Relaxed structures: PtNi3GeSi3

In PtNi3GeSi3, every Ni atom was replaced by Ti, Co or Ir. Each began in the structure of PtNi3GeSi3, and the atoms and the lattice relaxed within its symmetry.

PtTi3GeSi3 (Pm), held on the lattice of PtNi3GeSi3, relaxed in PBE:
{"group": "Pm", "cell": {"a": 5.332, "b": 3.452, "c": 5.832, "beta": 90.13}, "sites": [["Ge", "1b", 0.3486, 0.5, 0.9022], ["Pt", "1b", 0.4788, 0.5, 0.3227], ["Si", "1a", 0.1489, 0, 0.4299], ["Si", "1a", 0.6293, 0, 0.0766], ["Si", "1b", 0.8687, 0.5, 0.5865], ["Ti", "1a", 0.0174, 0, 0.8513], ["Ti", "1a", 0.5427, 0, 0.6542], ["Ti", "1b", 0.9656, 0.5, 0.1767]]}
